Crystal record: FeCoPCl (Pmm2)

This crystal was derived from FeCoPBr (Pmm2; itself made from FeSe by substitution) by replacing Br by Cl.

VASP relaxed the cell in r2SCAN+rVV10, with PBE PAW potentials (P, Cl, Fe, Co), a 450 eV cutoff, Gaussian smearing of 0.1 eV. A copy was also relaxed with rev-vdW-DF2 (VASP).

Computing times, on virtual CPUs of a shared Intel Xeon server
Method | k-points | One run
r2SCAN+rVV10 (VASP) | 11×11×8 | 3.7 min on 2 CPUs
rev-vdW-DF2 (VASP) | 11×11×8 | 77 s on 1 CPU
r2SCAN (VASP) | 11×11×8 | 5.4 min on 1 CPU
One run is the wall time to compute the 4-atom cell from scratch, at fixed geometry with those k-points, plus any analysis of its bands, orbitals and charges, which differs between methods.

The properties listed below are for a state with no moment on Co or Fe. The formation energy's elemental references include orthorhombic P. The Fermi velocity is from interpolated bands, which at times puts it 10 to 20% too low. The density of states is a broadened average over interpolated bands, and can be 20% or more from the value at the Fermi level itself.

data_FeCoPCl
_symmetry_space_group_name_H-M 'Pmm2'
_symmetry_Int_Tables_number 25
_cell_length_a 3.542
_cell_length_b 3.598
_cell_length_c 5.02
_cell_angle_alpha 90
_cell_angle_beta 90
_cell_angle_gamma 90
loop_
_atom_site_label
_atom_site_fract_x
_atom_site_fract_y
_atom_site_fract_z
P1 0.5 0 0.2437
Fe1 0 0 0.9965
Co1 0.5 0.5 0.0128
Cl1 0 0.5 0.747

Method | Formation energy (eV/atom) | Volume per atom (Å³) | Density of states at E_F (states/eV per atom) | Mean Fermi velocity (10⁵ m/s)
r2SCAN+rVV10 | 0.018 | 16.00 | 0.62 | 2.4
rev-vdW-DF2 | −0.161 | 16.06 | 0.67 | 2.3

It has no band gap in r2SCAN+rVV10, and the states at the Fermi level are mainly Fe d and Co d. Local-orbital LDA in the program SIESTA disagrees on the formation energy, giving −0.315 eV/atom.